Relaxed structures: Ga3AlP2Sb2

One point defect at a time was put into Ga3AlP2Sb2: Al vacancy; Ga vacancy (site 1 of 2). The perfect cell has 32 atoms. Its lattice was held, and the atoms relaxed.

Ga3AlP2Sb2 (Amm2), relaxed in r2SCAN+SOC:
{"group": "Amm2", "cell": {"a": 4.099, "b": 8.188, "c": 11.63}, "sites": [["Al", "2a", 0, 0, 0.9845], ["Ga", "2a", 0, 0, 0.4884], ["Ga", "4e", 0.5, 0.2492, 0.2629], ["P", "2b", 0.5, 0, 0.376], ["P", "2b", 0.5, 0, 0.8746], ["Sb", "4d", 0, 0.2487, 0.1254]]}

A neutral Al vacancy in Ga3AlP2Sb2 (Amm2), 32-atom cell, relaxed in r2SCAN:
{"group": "Cmm2", "cell": {"a": 8.195, "b": 16.381, "c": 11.637}, "sites": [["Al", "2b", 0, 0.5, 0.024], ["Al", "4e", 0, 0.2505, 0.5187], ["Ga", "2a", 0, 0, 0.5084], ["Ga", "2b", 0, 0.5, 0.5083], ["Ga", "4e", 0, 0.2399, 0.0134], ["Ga", "8f", 0.2467, 0.1219, 0.7388], ["Ga", "8f", 0.2468, 0.3796, 0.2317], ["P", "4c", 0.25, 0.25, 0.1247], ["P", "4c", 0.25, 0.25, 0.6304], ["P", "4d", 0.2463, 0, 0.1183], ["P", "4d", 0.2472, 0.5, 0.6207], ["Sb", "4e", 0, 0.0953, 0.8809], ["Sb", "4e", 0, 0.1272, 0.3725], ["Sb", "4e", 0, 0.3711, 0.8759], ["Sb", "4e", 0, 0.3734, 0.3751]]}

A neutral Al vacancy in Ga3AlP2Sb2 (Amm2), 32-atom cell, relaxed in PBEsol:
{"group": "Cmm2", "cell": {"a": 8.175, "b": 16.323, "c": 11.591}, "sites": [["Al", "2b", 0, 0.5, 0.0248], ["Al", "4e", 0, 0.251, 0.5188], ["Ga", "2a", 0, 0, 0.5088], ["Ga", "2b", 0, 0.5, 0.5097], ["Ga", "4e", 0, 0.2403, 0.0132], ["Ga", "8f", 0.2441, 0.1221, 0.7401], ["Ga", "8f", 0.2475, 0.3801, 0.2301], ["P", "4c", 0.25, 0.25, 0.1248], ["P", "4c", 0.25, 0.25, 0.631], ["P", "4d", 0.2403, 0, 0.1135], ["P", "4d", 0.2482, 0.5, 0.6218], ["Sb", "4e", 0, 0.0948, 0.8855], ["Sb", "4e", 0, 0.1274, 0.3721], ["Sb", "4e", 0, 0.3714, 0.8755], ["Sb", "4e", 0, 0.374, 0.3738]]}

A neutral Al vacancy in Ga3AlP2Sb2 (Amm2), 32-atom cell, relaxed in r2SCAN+SOC:
{"group": "Cmm2", "cell": {"a": 8.197, "b": 16.377, "c": 11.63}, "sites": [["Al", "2b", 0, 0.5, 0.0237], ["Al", "4e", 0, 0.2504, 0.5189], ["Ga", "2a", 0, 0, 0.5086], ["Ga", "2b", 0, 0.5, 0.5086], ["Ga", "4e", 0, 0.2398, 0.0132], ["Ga", "8f", 0.2467, 0.3795, 0.2316], ["Ga", "8f", 0.2468, 0.122, 0.7389], ["P", "4c", 0.25, 0.25, 0.1246], ["P", "4c", 0.25, 0.25, 0.6302], ["P", "4d", 0.2467, 0, 0.1185], ["P", "4d", 0.2472, 0.5, 0.6208], ["Sb", "4e", 0, 0.0957, 0.8809], ["Sb", "4e", 0, 0.1272, 0.3725], ["Sb", "4e", 0, 0.3711, 0.8759], ["Sb", "4e", 0, 0.3734, 0.3752]]}

A neutral Ga vacancy (site 1 of 2) in Ga3AlP2Sb2 (Amm2), 32-atom cell, relaxed in r2SCAN:
{"group": "Cmm2", "cell": {"a": 8.195, "b": 16.381, "c": 11.637}, "sites": [["Al", "2a", 0, 0, 0.0122], ["Al", "2b", 0, 0.5, 0.0126], ["Al", "4e", 0, 0.239, 0.5152], ["Ga", "2b", 0, 0.5, 0.5211], ["Ga", "4e", 0, 0.2505, 0.015], ["Ga", "8f", 0.2464, 0.379, 0.7322], ["Ga", "8f", 0.2468, 0.1227, 0.2389], ["P", "4c", 0.25, 0.25, 0.129], ["P", "4c", 0.25, 0.25, 0.6242], ["P", "4d", 0.2478, 0.5, 0.122], ["P", "4d", 0.2483, 0, 0.6189], ["Sb", "4e", 0, 0.0953, 0.3809], ["Sb", "4e", 0, 0.1261, 0.8725], ["Sb", "4e", 0, 0.3701, 0.3761], ["Sb", "4e", 0, 0.3744, 0.8753]]}

A neutral Ga vacancy (site 1 of 2) in Ga3AlP2Sb2 (Amm2), 32-atom cell, relaxed in PBEsol:
{"group": "Cmm2", "cell": {"a": 8.175, "b": 16.323, "c": 11.591}, "sites": [["Al", "2a", 0, 0, 0.0124], ["Al", "2b", 0, 0.5, 0.0141], ["Al", "4e", 0, 0.2391, 0.5155], ["Ga", "2b", 0, 0.5, 0.5221], ["Ga", "4e", 0, 0.251, 0.0148], ["Ga", "8f", 0.2446, 0.1231, 0.2399], ["Ga", "8f", 0.2469, 0.3798, 0.7308], ["P", "4c", 0.25, 0.25, 0.129], ["P", "4c", 0.25, 0.25, 0.625], ["P", "4d", 0.2427, 0, 0.6139], ["P", "4d", 0.2487, 0.5, 0.1235], ["Sb", "4e", 0, 0.0945, 0.3848], ["Sb", "4e", 0, 0.1263, 0.8719], ["Sb", "4e", 0, 0.3702, 0.3759], ["Sb", "4e", 0, 0.3752, 0.8742]]}

A neutral Ga vacancy (site 1 of 2) in Ga3AlP2Sb2 (Amm2), 32-atom cell, relaxed in r2SCAN+SOC:
{"group": "Cmm2", "cell": {"a": 8.197, "b": 16.377, "c": 11.63}, "sites": [["Al", "2a", 0, 0, 0.0122], ["Al", "2b", 0, 0.5, 0.0128], ["Al", "4e", 0, 0.239, 0.5151], ["Ga", "2b", 0, 0.5, 0.5213], ["Ga", "4e", 0, 0.2505, 0.015], ["Ga", "8f", 0.2463, 0.379, 0.7322], ["Ga", "8f", 0.2469, 0.1228, 0.2389], ["P", "4c", 0.25, 0.25, 0.1289], ["P", "4c", 0.25, 0.25, 0.6242], ["P", "4d", 0.2478, 0.5, 0.1221], ["P", "4d", 0.2481, 0, 0.6188], ["Sb", "4e", 0, 0.0957, 0.3809], ["Sb", "4e", 0, 0.126, 0.8724], ["Sb", "4e", 0, 0.3702, 0.3761], ["Sb", "4e", 0, 0.3744, 0.8753]]}
